Ru2AgPt (P4mm)

Ru2AgPt was modelled from Ru2RhPt (P4mm; itself made from Pt by substitution) by replacing Rh by Ag.

How was it computed?
We optimised the atoms and lattice with plane-wave PBEsol, keeping the symmetry. For comparison we relaxed it with the machine-learned potential PET-MAD-S 1.6.

Computing times, on virtual CPUs of a shared Intel Xeon (Granite Rapids) server
Method | k-points | One run
PBEsol | 13×13×5 | 52 s on 1 CPU
r2SCAN | 13×13×5 | 1.8 min on 1 CPU
PET-MAD-S 1.6 | n/a | under 1 s on 1 CPU
One run is the wall time to compute the 4-atom cell from scratch, at fixed geometry with those k-points, plus any analysis of its bands, orbitals and charges, which differs between methods.

PBEsol: This metal's phonons change too much with the k-mesh or smearing to give. The plasma energy is the unscreened one, from the bands' slopes on the Fermi surface, which was sampled on a fine grid of its own, and not on the k-mesh. It is not the plasmon's energy, which is shifted by transitions between bands. Among metals that have been measured, Drude fits to optical data mostly come within 10% of such values for simple and noble metals. They are up to about 40% lower for transition metals and their compounds, and lower still for strongly correlated ones. The mean over directions is a root mean square, and can be far from the value in any one direction: here the values in the basal plane and along c differ by a factor of up to 1.6. Spin-orbit coupling can matter with Pt: in tests on metals with 5d elements, it lowered the plasma energy by 5% typically and 17% at most. The resistivity is only the part that phonons cause in a perfect, ordered crystal, by the Boltzmann equation with harmonic phonons and no thermal expansion. In tests, half of 39 compounds measured 1.2 to 2 times PBEsol's, in part from their defects. A third measured more, carbides often several times as much, and a few somewhat less. Spin-orbit coupling is left out, and can matter with Pt: in tests with Ta, W, Re, Ir and Pt, leaving it out put the resistivity 4 to 36% low. The mean over directions is the inverse of the mean conductivity, and is near a polycrystal's value.

What does the calculation predict?
Formation energy (eV/atom): PBEsol gives 0.128, PET-MAD-S 1.6 gives 0.128
Volume per atom (Å³): PBEsol gives 14.57, PET-MAD-S 1.6 gives 14.88
Resistivity from phonons at 300 K (mean over directions), in μΩ cm: PBEsol gives 11.3
Drude plasma energy (mean over directions), in eV: PBEsol gives 6.40

It has no band gap in PBEsol, and the states at the Fermi level are mainly Ru d.

What is known of its stability?
At 0 K, PBEsol finds no imaginary vibration in a supercell of 128 atoms. In PBEsol it is unstable against its elements.

Where are the atoms?
The crystal is tetragonal (P4mm). Its primitive cell in extended XYZ format, in Å:
4
Lattice="2.7228 0 0 0 2.7228 0 0 0 7.863" pbc="T T T"
Ru 0 0 7.763
Ru 1.361 1.361 6.081
Ag 0 0 3.967
Pt 1.361 1.361 1.847